Orthorhombic TaNb2WC4 from first principles

This crystal was built from TaNb2WN4 (Pmm2; itself made from WN by substitution) by replacing N by C.

Method
Structure relaxed by PBEsol in the program VASP. Relaxed separately: the machine-learned potential PET-MAD-S 1.6.

Computing times, on virtual CPUs of a shared server
Method | k-points | One run
PBEsol (VASP) | 12×12×4 | 3.6 min on 2 CPUs
TPSS (VASP) | 12×12×4 | 5 min on 4 CPUs
PET-MAD-S 1.6 | n/a | under 1 s on 1 CPU
One run is the wall time to compute the 8-atom cell from scratch, at fixed geometry with those k-points, plus any analysis of its bands, orbitals and charges, which differs between methods.

The density of states is a broadened average over interpolated bands, and can be 20% or more from the value at the Fermi level itself. The formation energy's elemental references include diamond-cubic C.

Structure
The crystal is orthorhombic (Pmm2). Its primitive cell in JSON:
{"lattice_angstrom": [[2.9881, 0.0, 0.0], [0.0, 2.8521, 0.0], [0.0, 0.0, 10.3859]], "species": ["C", "C", "C", "C", "Nb", "Nb", "Ta", "W"], "fractional": [[0.5, 0.0, 0.9157], [0.0, 0.0, 0.6595], [0.5, 0.0, 0.4221], [0.0, 0.0, 0.1688], [0.0, 0.5, 0.9999], [0.5, 0.5, 0.7456], [0.5, 0.5, 0.2542], [0.0, 0.5, 0.5009]]}

Properties
Property | PBEsol | PET-MAD-S 1.6
Formation energy (eV/atom) | −0.217 | −0.320
Volume per atom (Å³) | 11.06 | 11.36
Bulk modulus (GPa) | n/a | 244
Density of states at E_F (states/eV per atom) | 0.66 | n/a

It has no band gap in PBEsol.

Stability
At 0 K, PET-MAD-S 1.6 finds no imaginary vibration in a supercell of 32 atoms.